Relaxed structures: Fe4IrCoGe2

In Fe4IrCoGe2, every Co atom was replaced by Ni, Cu or Pd. Each began in the structure of Fe4IrCoGe2, and the atoms and the lattice relaxed within its symmetry.

Fe4IrNiGe2 (P-4m2), spin-polarized, relaxed in r2SCAN (doubtful: it relaxed to a cell whose proportions differ from the given one's by over 8%):
{"group": "P-4m2", "cell": {"a": 4.099, "c": 5.882}, "sites": [["Fe", "1a", 0, 0, 0], ["Fe", "1c", 0.5, 0.5, 0.5], ["Fe", "2g", 0, 0.5, 0.2438], ["Ge", "2g", 0, 0.5, 0.7638], ["Ir", "1d", 0, 0, 0.5], ["Ni", "1b", 0.5, 0.5, 0]]}
